Relaxed structures: BaSrZnAl

In BaSrZnAl, one Sr atom in 7 was replaced by K or La. All runs used one cell of 28 atoms, in which the atoms and the lattice relaxed.

BaSrZnAl (R3m), relaxed in PBEsol (our DFT code):
{"group": "R3m", "cell": {"a": 4.477, "c": 25.163}, "sites": [["Al", "3a", 0, 0, 0.2414], ["Ba", "3a", 0, 0, 0.9999], ["Sr", "3a", 0, 0, 0.8238], ["Zn", "3a", 0, 0, 0.5734]]}

BaSrZnAl (R3m), relaxed in r2SCAN+SOC (our DFT code):
{"group": "R3m", "cell": {"a": 4.513, "c": 26.188}, "sites": [["Al", "3a", 0, 0, 0.2414], ["Ba", "3a", 0, 0, 0.9987], ["Sr", "3a", 0, 0, 0.825], ["Zn", "3a", 0, 0, 0.5734]]}

BaSrZnAl (R3m), relaxed in HSE06 (our DFT code):
{"group": "R3m", "cell": {"a": 4.627, "c": 25.624}, "sites": [["Al", "3a", 0, 0, 0.2413], ["Ba", "3a", 0, 0, 0.9968], ["Sr", "3a", 0, 0, 0.8266], ["Zn", "3a", 0, 0, 0.5738]]}

BaSrZnAl (R3m), relaxed in HISS (our DFT code):
{"group": "R3m", "cell": {"a": 4.633, "c": 25.657}, "sites": [["Al", "3a", 0, 0, 0.7587], ["Ba", "3a", 0, 0, 0.0039], ["Sr", "3a", 0, 0, 0.1727], ["Zn", "3a", 0, 0, 0.4262]]}

BaSrZnAl (R3m), relaxed in optB88-vdW (CP2K):
{"group": "R3m", "cell": {"a": 4.538, "c": 25.373}, "sites": [["Al", "3a", 0, 0, 0.2408], ["Ba", "3a", 0, 0, 0.0022], ["Sr", "3a", 0, 0, 0.8222], ["Zn", "3a", 0, 0, 0.5733]]}

K substituting for Sr in BaSrZnAl (R3m), 1 in 7, relaxed in r2SCAN (our DFT code):
{"group": "R3", "cell": {"a": 12.038, "c": 26.163}, "sites": [["Al", "3a", 0, 0, 0.473], ["Al", "9b", 0.0482, 0.238, 0.1398], ["Al", "9b", 0.1439, 0.7149, 0.4715], ["Ba", "3a", 0, 0, 0.7168], ["Ba", "9b", 0.0463, 0.2367, 0.3831], ["Ba", "9b", 0.1412, 0.7149, 0.7179], ["K", "3a", 0, 0, 0.8987], ["Sr", "9b", 0.0467, 0.2375, 0.5541], ["Sr", "9b", 0.1428, 0.7137, 0.8877], ["Zn", "3a", 0, 0, 0.1405], ["Zn", "9b", 0.0478, 0.238, 0.8056], ["Zn", "9b", 0.1426, 0.7136, 0.1408]]}

K substituting for Sr in BaSrZnAl (R3m), 1 in 7, relaxed in PBEsol (our DFT code):
{"group": "R3", "cell": {"a": 11.899, "c": 25.185}, "sites": [["Al", "3a", 0, 0, 0.4727], ["Al", "9b", 0.0482, 0.2383, 0.1395], ["Al", "9b", 0.1442, 0.715, 0.4719], ["Ba", "3a", 0, 0, 0.7153], ["Ba", "9b", 0.0465, 0.2365, 0.3813], ["Ba", "9b", 0.1411, 0.7149, 0.7161], ["K", "3a", 0, 0, 0.9008], ["Sr", "9b", 0.0465, 0.2372, 0.556], ["Sr", "9b", 0.143, 0.7136, 0.8892], ["Zn", "3a", 0, 0, 0.14], ["Zn", "9b", 0.0478, 0.2382, 0.8057], ["Zn", "9b", 0.1426, 0.7136, 0.141]]}

K substituting for Sr in BaSrZnAl (R3m), 1 in 7, relaxed in r2SCAN+SOC (our DFT code):
{"group": "R3", "cell": {"a": 12.032, "c": 26.163}, "sites": [["Al", "3a", 0, 0, 0.5273], ["Al", "9b", 0.0483, 0.8106, 0.1952], ["Al", "9b", 0.1436, 0.4286, 0.5268], ["Ba", "3a", 0, 0, 0.2831], ["Ba", "9b", 0.0482, 0.8077, 0.9488], ["Ba", "9b", 0.1428, 0.4298, 0.2836], ["K", "3a", 0, 0, 0.1013], ["Sr", "9b", 0.0473, 0.8095, 0.779], ["Sr", "9b", 0.1429, 0.4294, 0.1125], ["Zn", "3a", 0, 0, 0.8595], ["Zn", "9b", 0.047, 0.8092, 0.5258], ["Zn", "9b", 0.143, 0.4286, 0.8611]]}

K substituting for Sr in BaSrZnAl (R3m), 1 in 7, relaxed in HSE06 (our DFT code):
{"group": "R3", "cell": {"a": 12.298, "c": 25.625}, "sites": [["Al", "3a", 0, 0, 0.6156], ["Al", "9b", 0.0479, 0.238, 0.2825], ["Al", "9b", 0.1439, 0.7149, 0.6143], ["Ba", "3a", 0, 0, 0.8612], ["Ba", "9b", 0.0466, 0.237, 0.5272], ["Ba", "9b", 0.141, 0.7147, 0.862], ["K", "3a", 0, 0, 0.0418], ["Sr", "9b", 0.0468, 0.2372, 0.6959], ["Sr", "9b", 0.1428, 0.7136, 0.0294], ["Zn", "3a", 0, 0, 0.2827], ["Zn", "9b", 0.0476, 0.2372, 0.9486], ["Zn", "9b", 0.1425, 0.7136, 0.2831]]}

K substituting for Sr in BaSrZnAl (R3m), 1 in 7, relaxed in HISS (our DFT code):
{"group": "R3", "cell": {"a": 12.304, "c": 25.695}, "sites": [["Al", "3a", 0, 0, 0.5271], ["Al", "9b", 0.0481, 0.8106, 0.1952], ["Al", "9b", 0.1433, 0.4287, 0.527], ["Ba", "3a", 0, 0, 0.2809], ["Ba", "9b", 0.048, 0.8077, 0.947], ["Ba", "9b", 0.1429, 0.4297, 0.2817], ["K", "3a", 0, 0, 0.1012], ["Sr", "9b", 0.0471, 0.8095, 0.7807], ["Sr", "9b", 0.1426, 0.4292, 0.1143], ["Zn", "3a", 0, 0, 0.8603], ["Zn", "9b", 0.0468, 0.809, 0.5266], ["Zn", "9b", 0.1437, 0.4295, 0.8609]]}

K substituting for Sr in BaSrZnAl (R3m), 1 in 7, relaxed in optB88-vdW (CP2K):
{"group": "R3", "cell": {"a": 12.077, "c": 25.296}, "sites": [["Al", "3a", 0, 0, 0.8122], ["Al", "9b", 0.0481, 0.8104, 0.4799], ["Al", "9b", 0.1434, 0.4286, 0.8121], ["Ba", "3a", 0, 0, 0.5728], ["Ba", "9b", 0.0479, 0.8077, 0.2388], ["Ba", "9b", 0.1431, 0.4303, 0.5733], ["K", "3a", 0, 0, 0.3844], ["Sr", "9b", 0.0471, 0.8098, 0.0613], ["Sr", "9b", 0.1424, 0.429, 0.3946], ["Zn", "3a", 0, 0, 0.1457], ["Zn", "9b", 0.0473, 0.8094, 0.8112], ["Zn", "9b", 0.143, 0.4288, 0.1468]]}

La substituting for Sr in BaSrZnAl (R3m), 1 in 7, relaxed in r2SCAN (our DFT code):
{"group": "R3", "cell": {"a": 11.916, "c": 26.112}, "sites": [["Al", "3a", 0, 0, 0.5262], ["Al", "9b", 0.0471, 0.8085, 0.1923], ["Al", "9b", 0.1428, 0.4288, 0.5275], ["Ba", "3a", 0, 0, 0.2861], ["Ba", "9b", 0.0477, 0.8104, 0.9523], ["Ba", "9b", 0.1441, 0.4278, 0.2842], ["La", "3a", 0, 0, 0.1217], ["Sr", "9b", 0.0475, 0.8098, 0.7765], ["Sr", "9b", 0.1421, 0.4281, 0.1095], ["Zn", "3a", 0, 0, 0.8594], ["Zn", "9b", 0.0478, 0.8093, 0.5256], ["Zn", "9b", 0.1418, 0.4272, 0.8575]]}

La substituting for Sr in BaSrZnAl (R3m), 1 in 7, relaxed in PBEsol (our DFT code):
{"group": "R3", "cell": {"a": 11.774, "c": 25.205}, "sites": [["Al", "3a", 0, 0, 0.4738], ["Al", "9b", 0.0473, 0.2376, 0.1393], ["Al", "9b", 0.1415, 0.7134, 0.4741], ["Ba", "3a", 0, 0, 0.7122], ["Ba", "9b", 0.0501, 0.2394, 0.3811], ["Ba", "9b", 0.1441, 0.7143, 0.7125], ["La", "3a", 0, 0, 0.88], ["Sr", "9b", 0.0473, 0.2387, 0.5587], ["Sr", "9b", 0.143, 0.7142, 0.8919], ["Zn", "3a", 0, 0, 0.1411], ["Zn", "9b", 0.0477, 0.2391, 0.8092], ["Zn", "9b", 0.1428, 0.7147, 0.1411]]}

La substituting for Sr in BaSrZnAl (R3m), 1 in 7, relaxed in r2SCAN+SOC (our DFT code):
{"group": "R3", "cell": {"a": 11.921, "c": 26.077}, "sites": [["Al", "3a", 0, 0, 0.6166], ["Al", "9b", 0.0473, 0.2379, 0.2819], ["Al", "9b", 0.1418, 0.7137, 0.6173], ["Ba", "3a", 0, 0, 0.8568], ["Ba", "9b", 0.0496, 0.2388, 0.5253], ["Ba", "9b", 0.1437, 0.7143, 0.8572], ["La", "3a", 0, 0, 0.0213], ["Sr", "9b", 0.0472, 0.2384, 0.7], ["Sr", "9b", 0.1433, 0.7142, 0.033], ["Zn", "3a", 0, 0, 0.2836], ["Zn", "9b", 0.0479, 0.2395, 0.9521], ["Zn", "9b", 0.1427, 0.7145, 0.2838]]}

La substituting for Sr in BaSrZnAl (R3m), 1 in 7, relaxed in HSE06 (our DFT code):
{"group": "R3", "cell": {"a": 12.209, "c": 25.516}, "sites": [["Al", "3a", 0, 0, 0.4726], ["Al", "9b", 0.0477, 0.2375, 0.1382], ["Al", "9b", 0.1416, 0.7131, 0.4765], ["Ba", "3a", 0, 0, 0.7157], ["Ba", "9b", 0.0506, 0.2398, 0.3843], ["Ba", "9b", 0.1435, 0.7152, 0.7154], ["La", "3a", 0, 0, 0.8763], ["Sr", "9b", 0.0455, 0.2365, 0.5558], ["Sr", "9b", 0.1451, 0.7136, 0.8887], ["Zn", "3a", 0, 0, 0.1389], ["Zn", "9b", 0.0478, 0.2398, 0.8099], ["Zn", "9b", 0.1429, 0.7146, 0.1402]]}

La substituting for Sr in BaSrZnAl (R3m), 1 in 7, relaxed in HISS (our DFT code):
{"group": "R3", "cell": {"a": 12.239, "c": 25.49}, "sites": [["Al", "3a", 0, 0, 0.4719], ["Al", "9b", 0.0475, 0.2377, 0.1381], ["Al", "9b", 0.1415, 0.7132, 0.4771], ["Ba", "3a", 0, 0, 0.7164], ["Ba", "9b", 0.0508, 0.2401, 0.3849], ["Ba", "9b", 0.143, 0.7153, 0.7163], ["La", "3a", 0, 0, 0.8759], ["Sr", "9b", 0.0452, 0.2355, 0.5549], ["Sr", "9b", 0.1452, 0.7131, 0.8878], ["Zn", "3a", 0, 0, 0.1385], ["Zn", "9b", 0.0476, 0.2396, 0.8102], ["Zn", "9b", 0.1429, 0.7146, 0.1399]]}
